Relaxed structures: NaLiNb2O6

Shear strain was applied to NaLiNb2O6 between [0001] and [11-20]. The strain is the decrease of the right angle between them, in hundredths of a radian. Only the atoms relaxed in the strained cells.

NaLiNb2O6 (R3), relaxed in PBE (VASP):
{"group": "R3", "cell": {"a": 5.323, "c": 15.104}, "sites": [["Li", "3a", 0, 0, 0.6424], ["Na", "3a", 0, 0, 0.3602], ["Nb", "3a", 0, 0, 0.1474], ["Nb", "3a", 0, 0, 0.8543], ["O", "9b", 0.0138, 0.4049, 0.4249], ["O", "9b", 0.0396, 0.697, 0.907]]}

NaLiNb2O6 (R3), +1.5% shear strain between [0001] and [11-20], relaxed in PBE (VASP):
10
Lattice="-5.0147 2.6236 1.5365 -5.0347 -0.0378 -3.0731 -5.0546 -2.6991 1.5365" pbc="T T T"
O -6.411 1.053 -1.803
O -8.673 -0.994 -1.718
O -6.434 -2.175 -0.061
Nb -12.903 -0.094 0
Li -9.704 -0.071 -0.01
Na -5.441 -0.05 0
Nb -2.226 -0.018 -0.001
O -8.646 1.909 0.043
O -8.675 -1.07 1.678
O -6.407 0.943 1.872

NaLiNb2O6 (R3), +3% shear strain between [0001] and [11-20], relaxed in PBE (VASP):
10
Lattice="-4.9948 2.5859 1.5365 -5.0347 -0.0755 -3.0731 -5.0746 -2.7369 1.5365" pbc="T T T"
O -6.404 0.992 -1.804
O -8.681 -1.045 -1.717
O -6.45 -2.232 -0.059
Nb -12.903 -0.188 -0.001
Li -9.706 -0.144 -0.019
Na -5.443 -0.101 0.001
Nb -2.226 -0.035 -0.001
O -8.626 1.858 0.044
O -8.684 -1.121 1.679
O -6.397 0.883 1.877

NaLiNb2O6 (R3), +4.5% shear strain between [0001] and [11-20], relaxed in PBE (VASP):
10
Lattice="-4.9748 2.5481 1.5365 -5.0347 -0.1133 -3.0731 -5.0946 -2.7747 1.5365" pbc="T T T"
O -6.396 0.933 -1.804
O -8.689 -1.095 -1.716
O -6.466 -2.289 -0.057
Nb -12.902 -0.281 -0.001
Li -9.711 -0.223 -0.027
Na -5.446 -0.154 0.001
Nb -2.226 -0.052 -0.002
O -8.606 1.809 0.045
O -8.693 -1.171 1.68
O -6.387 0.824 1.882
